Magnetic moments of Er4Ni13B4 (Cmmm)

The starting structure is that of Dy4Ni13C4 (Cmmm), with Dy replaced by Er, and C replaced by B.

Method
VASP relaxed the atoms and the lattice in PBE, with PBE PAW potentials (B, Ni_pv, Er_3), a 520 eV cutoff, Gaussian smearing of 0.1 eV and 3×3×7 k-points along the computed cell's own vectors. The spins are collinear and spin–orbit coupling is left out, so no moment has an orbital part. An atom's moment is the part within a sphere round it, so the atoms' moments needn't add up to the cell's.

Computing times, on virtual CPUs of a shared Intel Xeon server
Method | k-points | Work | Runs | Total CPU time
PBE (VASP) | 3×3×7 | 1 cell of 21 atoms, relaxed | 4 | 3.9 h
A total includes any relaxation, mostly from another method's geometry, and further runs for band edges, spin states, other properties or references, whose cells and meshes can differ.

The 4f electrons of Er are frozen in the core, as in Er³⁺, so no computed moment includes theirs. By Hund's rules the free ion has 9 μB, from spin and orbit together, and a crystal's field can lower that. The PBE formation energy is against the pure elements, each relaxed by the same method, and has no fitted corrections. In a test on known compounds, such values lay typically 0.05 eV per atom from measured enthalpies, and over 0.18 in one case of ten. It doesn't show whether the crystal is stable against other compounds.

Structure
The crystal is orthorhombic, Cmmm (No. 65), with a = 11.890 Å, b = 12.103 Å, c = 3.863 Å. These and the sites are of the conventional cell, and the computed one has 21 atoms.

Element | Site | Position | Spin moment in PBE, without the 4f electrons of Er (μB)
B | 4i | 0, 0.4353, 0 | 0.00
B | 4e | 1/4, 1/4, 0 | 0.00
Ni | 4f | 1/4, 1/4, 1/2 | 0.00
Ni | 2a | 0, 0, 0 | 0.00
Ni | 8p | 0.1051, 0.3148, 0 | 0.00
Ni | 8p | 0.1818, 0.1049, 0 | 0.00
Ni | 4h | 0.1227, 0, 1/2 | 0.00
Er | 4j | 0, 0.1895, 1/2 | 0.00
Er | 4h | 0.3491, 0, 1/2 | 0.00

Results
Property | Method and value
Net spin moment of the 21-atom cell, without the 4f electrons of Er | PBE gives 0.00 μB
Formation energy | PBE gives −0.396 eV/atom
Volume | PBE gives 13.24 Å³ per atom

In PBE the state given has no atom with a moment of 0.1 μB or more, and no gap or one of under 0.1 eV. Its spins started with sizes of 1.5 μB on Ni. The crystal was first relaxed from a start with parallel spins, and two other patterns of signs were then tried at that geometry. Both ended with much the same moments as the first. An order that wasn't tried may lie lower. The relaxation kept the symmetry of the atoms and their starting spins. Any distortions of under 0.02 Å were then averaged out.